Tetragonal KYHf2O6 from first principles

This crystal was built from KLaTi2O6 (Amm2; itself made from BaTiO3 by substitution) by replacing Ti by Zr, then replacing Zr by Hf, then replacing La by Y.

Method
PBEsol: plane-wave DFT (Quantum ESPRESSO), gave the structure
PBE0: hybrid DFT (VASP), at the PBEsol geometry
SevenNet-0: machine-learned potential, relaxed for itself
MS2: meta-GGA DFT (VASP), at the PBEsol geometry

Computing times, on virtual CPUs of a shared server
Method | k-points | One run
PBEsol (Quantum ESPRESSO) | 3×6×6 | 3.1 min on 2 CPUs
MS2 (VASP) | 3×6×6 | not given
PBE0 (VASP) | 2×3×3 | not given
SevenNet-0 | n/a | under 1 s on 1 CPU
One run is the wall time to compute the 10-atom cell from scratch, at fixed geometry with those k-points, plus any analysis of its bands, orbitals and charges, which differs between methods.

A machine-learned potential finds that this structure, once disturbed, distorts and gains at least 100 meV per atom. The PBE0 k-mesh misses a band edge, which was reached by a step of 0.24 eV along the PBEsol bands.

Structure
The crystal is tetragonal, P4/mmm (No. 123), with a = 4.028 Å, c = 8.155 Å. Its sites are O 4i (0, 1/2, 0.208), 1a (0, 0, 0), 1b (0, 0, 1/2); K 1d (1/2, 1/2, 1/2); Hf 2g (0, 0, 0.249); Y 1c (1/2, 1/2, 0).

Properties
Property | Method and value
Band gap (eV) | PBEsol gives 3.07, PBE0 gives 5.41, MS2 gives 3.35
Formation energy (eV/atom) | PBEsol gives −3.247, SevenNet-0 gives −3.227
Volume per atom (Å³) | PBEsol gives 13.23, SevenNet-0 gives 13.74
Bulk modulus (GPa) | SevenNet-0 gives 170

In PBEsol the gap is indirect; the valence edge is mainly O p; the conduction edge is mainly Hf d and Y d.

Stability
At 0 K, SevenNet-0 finds it unstable, with imaginary vibration at the zone centre (down to 148i cm⁻¹).